Computed properties of Bi2S2Se (Immm)

This crystal was built from Sc2S2Se (Immm; itself a constructed crystal) by replacing Sc by Bi.

We optimised the atoms and lattice with plane-wave r2SCAN in our DFT code, keeping the symmetry. We then ran the hybrid HSE06 (our DFT code) on the result. For comparison we relaxed it with PBEsol (our DFT code) and the machine-learned potential PET-OMat-S+D3(BJ).

Computing times, on virtual CPUs of a shared AMD EPYC server
Method | k-points | One run
r2SCAN (our DFT code) | 7×7×7 | 56 s on 1 CPU
PBEsol (our DFT code) | 7×7×7 | 33 s on 1 CPU
TASK (GPAW) | 7×7×7 | not given
SCAN (GPAW) | 7×7×7 | not given
HSEsol (our DFT code) | 4×4×4 | 50 s on 1 CPU
HSE06 (our DFT code) | 4×4×4 | 53 s on 1 CPU
PET-OMat-S+D3(BJ) | n/a | under 1 s on 1 CPU
One run is the wall time to compute the 5-atom cell from scratch, at fixed geometry with those k-points, plus any analysis of its bands, orbitals and charges, which differs between methods.

Spin-orbit coupling is left out of the properties listed below, though the crystal holds Bi. The formation energy's elemental references include the S8 molecule.

The crystal is orthorhombic, Immm (No. 71), with a = 4.106 Å, b = 5.560 Å, c = 13.208 Å. Its sites are S 4j (0, 1/2, 0.1968); Bi 4i (0, 0, 0.1590); Se 2b (1/2, 0, 0). Bi has 4 S at 2.80 to 2.82 and 2 Se at 2.94 Å.

Property | r2SCAN | HSE06 | PBEsol | PET-OMat-S+D3(BJ)
Band gap (eV) | 1.03 | 1.23 | 0.74 | n/a
Formation energy (eV/atom) | −0.382 | n/a | −0.333 | −0.373
Volume per atom (Å³) | 30.16 | n/a | 29.46 | 29.34
Bulk modulus (GPa) | n/a | n/a | 40 | 36
Harmonic-mean electron mass (m_e) | 0.181 | n/a | n/a | n/a
Harmonic-mean hole mass (m_e) | 0.26 | n/a | 0.22 | n/a

In r2SCAN the gap is indirect; the valence edge is mainly S p, Se p and Bi s; the conduction edge is mainly Bi p. TASK in the program GPAW disagrees on the band gap, giving 1.54 eV.

A sample of this composition has been made, with a cell that fits Pnma (quoted by Liang et al., 2022).

At 0 K, r2SCAN finds it unstable, with imaginary vibration at the zone centre (down to 28i cm⁻¹).